Computed properties of Cu3AgGa4O8 (R-3m)

Cu3AgGa4O8 was modelled from AgInO2 (R-3m) by replacing 75% of the Ag by Au in an ordered pattern, then replacing In by Ga, then replacing Au by Cu.

How was it computed?
We optimised the atoms and lattice with plane-wave HSE06 in our DFT code, keeping the symmetry. For comparison we relaxed it with r2SCAN (our DFT code) and the hybrid PBE0+SOC (our DFT code).

Computing times, on virtual CPUs of a shared AMD EPYC server
Method | k-points | One run
HSE06 (our DFT code) | 5×5×5 | 62 s on 4 CPUs
HSE06 (VASP) | 3×3×3 | not given
r2SCAN (our DFT code) | 5×5×5 | 50 s on 1 CPU
r2SCAN (our DFT code, second run) | 5×5×5 | 25 s on 1 CPU
OFR2 (VASP) | 5×5×5 | not given
PBE0+SOC (our DFT code) | 3×3×3 | 3 min on 4 CPUs
One run is the wall time to compute the 16-atom cell from scratch, at fixed geometry with those k-points, plus any analysis of its bands, orbitals and charges, which differs between methods. Semilocal runs correct the energies, forces and stresses of HSE06 (VASP) and PBE0+SOC (our DFT code) for a coarse k-mesh, and a single run's time leaves them out.

PBE0 is a global hybrid on PBE. PBE0 typically makes a semiconductor's gap 0.5 eV too wide.

Where are the atoms?
The crystal is trigonal (R-3m). Its primitive cell in extended XYZ format, in Å:
16
Lattice="-2.9844 -5.1691 0 -2.9844 5.1691 0 0 -3.4461 -5.8334" pbc="T T T"
O -4.491 -0.87 -3.956
O -2.984 -3.446 -3.808
O -2.984 1.74 -3.956
O -1.478 -0.87 -3.956
O -2.984 -5.186 -1.877
O -4.491 -2.576 -1.877
O -1.478 -2.576 -1.877
O -2.984 0 -2.026
Cu 0 0 0
Cu -1.492 2.585 0
Cu -1.492 -2.585 0
Ag -2.984 0 0
Ga -1.492 -4.308 -2.917
Ga -2.984 -1.723 -2.917
Ga 0 -1.723 -2.917
Ga -1.492 0.862 -2.917

What is known of its stability?
At 0 K, PBEsol in our DFT code finds no imaginary vibration at the zone centre.

What does the calculation predict?
Band gap (eV): HSE06 gives 2.26, r2SCAN gives 1.14, PBE0+SOC gives 2.99
Formation energy (eV/atom): HSE06 gives −1.381, r2SCAN gives −1.476
Volume per atom (Å³): HSE06 gives 11.25, r2SCAN gives 11.16, PBE0+SOC gives 11.24
Harmonic-mean electron mass (m_e): r2SCAN gives 0.456

In HSE06 the gap is direct in this ordered cell; the valence edge is mainly Cu d; the conduction edge is mainly Cu d, Ga s and O s.